Computed properties of KIrTe2 (P-3m1)

This crystal was built from KIrSe2 (P-3m1) by replacing Se by Te.

How was it computed?
The geometry is from r2SCAN (our DFT code, 500 eV cutoff) under symmetry constraints. Values from the hybrid HSE06 (VASP) and PBEsol (our DFT code) follow a separate relaxation.

Computing times, on virtual CPUs of a shared AMD EPYC server
Method | k-points | One run
r2SCAN (our DFT code) | 10×10×5 | 33 s on 1 CPU
PBEsol (our DFT code) | 10×10×5 | 26 s on 1 CPU
r2SCAN+D3(BJ)-ATM (our DFT code) | 10×10×5 | 26 s on 1 CPU
TM (VASP) | 10×10×5 | not given
PBEsol0 (our DFT code) | 5×5×3 | 41 s on 1 CPU
HSE06 (VASP) | 5×5×3 | not given
RPA@r2SCAN (VASP) | n/a | not given
One run is the wall time to compute the 4-atom cell from scratch, at fixed geometry with those k-points, plus any analysis of its bands, orbitals and charges, which differs between methods. Semilocal runs correct the energies, forces and stresses of PBEsol0 (our DFT code) and HSE06 (VASP) for a coarse k-mesh, and a single run's time leaves them out. The RPA's time for a cell covers about twenty starts of its program, on the primitive cell and several k-meshes, which count as one run.

Spin-orbit coupling is left out of the properties listed below, though the crystal holds Ir and Te. The HSE06 k-mesh is coarse, which can put its gap about 0.05 eV off.

Where are the atoms?
{"space_group": "P-3m1 (No. 164)", "abc_angstrom": [4.11, 4.11, 7.72], "angles": [90, 90, 120], "sites": [["K", "1a", 0, 0, 0], ["Te", "2d", 0.3333, 0.6667, 0.333], ["Ir", "1b", 0, 0, 0.5]]}

What does the calculation predict?
Property | r2SCAN | HSE06 | PBEsol
Band gap (eV) | 1.12 | 1.55 | 0.80
Formation energy (eV/atom) | −0.655 | −0.728 | −0.522
Volume per atom (Å³) | 28.23 | 28.11 | 27.62
Mean static permittivity | 12.0 | n/a | n/a
Bulk modulus (GPa) | n/a | n/a | 50
Harmonic-mean electron mass (m_e) | 0.305 | 0.291 | 0.274

In r2SCAN the gap is indirect; the valence edge is mainly Te p and Ir d. The hybrid PBEsol0 in our DFT code disagrees on the band gap, giving 2.16 eV.

What is known of its stability?
At 0 K, r2SCAN finds no imaginary vibration at the zone centre. The RPA's numerical error is about 5 meV per atom in a crystal with a clear gap and 15 in one without, or at times three times that, so it doesn't resolve smaller differences. In RPA@r2SCAN (VASP), at the r2SCAN geometry, this crystal's formation energy from the elements is −0.632 eV/atom.